Relaxed structures: RbAgS3

The outermost plane of S on both faces of a (001) film of RbAgS3 was replaced by O, Se or Te. The film has 15 atoms in its cell. They relaxed, at the in-plane lattice that an earlier step gave it.

A (001) film of RbAgS3, about 10 Å thick (on the ordered crystal's own axes), relaxed in PBEsol:
15
Lattice="6.7485 0.0016 0 -2.7851 5.4604 0 0 0 22.5735" pbc="T T F"
S -0.355 3.138 6.512
Rb 4.163 0.888 7.7
Ag -1.588 4.623 7.826
S 1.086 2.671 7.937
S 0.454 0.992 9.069
S 3.976 3.205 9.987
S 3.408 1.643 11.287
Rb 0.321 3.509 11.287
Ag 3.462 5.111 11.287
S 5.006 1.185 12.586
S -1.638 5.094 13.505
S 0.091 4.62 14.637
Ag 0.102 1.309 14.748
Rb 3.24 2.698 14.873
S -0.376 3.18 16.062

A (001) film of RbAgS3, about 10 Å thick (on the ordered crystal's own axes), with O for the outermost S, relaxed in PBEsol:
15
Lattice="6.7485 0.0016 0 -2.7851 5.4604 0 0 0 22.5507" pbc="T T F"
O -0.564 2.838 7.033
S 0.864 2.665 7.782
Rb 4.358 0.843 7.877
Ag -1.462 4.506 7.961
S 0.738 1.003 9.039
S 3.973 3.217 9.984
S 3.397 1.638 11.275
Rb 0.359 3.528 11.275
Ag 3.523 5.142 11.275
S 5.014 1.176 12.567
S -1.463 5.318 13.512
Ag 0.082 1.481 14.59
Rb 3.318 2.882 14.673
S -0.044 4.445 14.769
O -0.742 3.187 15.517

A (001) film of RbAgS3, about 10 Å thick (on the ordered crystal's own axes), with Se for the outermost S, relaxed in PBEsol:
15
Lattice="6.7485 0.0016 0 -2.7851 5.4604 0 0 0 22.5507" pbc="T T F"
Se -0.343 3.121 6.329
Rb 4.148 0.841 7.726
Ag -1.631 4.608 7.779
S 1.139 2.642 7.936
S 0.47 0.984 9.061
S 3.991 3.214 9.974
S 3.424 1.651 11.275
Rb 0.325 3.511 11.275
Ag 3.47 5.115 11.275
S 5.022 1.192 12.577
S -1.636 5.112 13.489
S 0.1 4.68 14.614
Ag 0.065 1.284 14.772
Rb 3.193 2.712 14.825
Se -0.383 3.199 16.221

A (001) film of RbAgS3, about 10 Å thick (on the ordered crystal's own axes), with Te for the outermost S, relaxed in PBEsol:
15
Lattice="6.7485 0.0016 0 -2.7851 5.4604 0 0 0 22.5507" pbc="T T F"
Te -0.358 3.084 6.093
Ag -1.716 4.592 7.711
Rb 4.122 0.768 7.824
S 1.205 2.612 7.906
S 0.506 0.981 9.064
S 4.026 3.236 9.972
S 3.462 1.671 11.275
Rb 0.344 3.521 11.275
Ag 3.506 5.133 11.275
S 5.06 1.208 12.579
S -1.617 5.143 13.487
S 0.114 4.751 14.645
Rb 3.118 2.735 14.727
Ag 0.002 1.225 14.839
Te -0.422 3.209 16.457
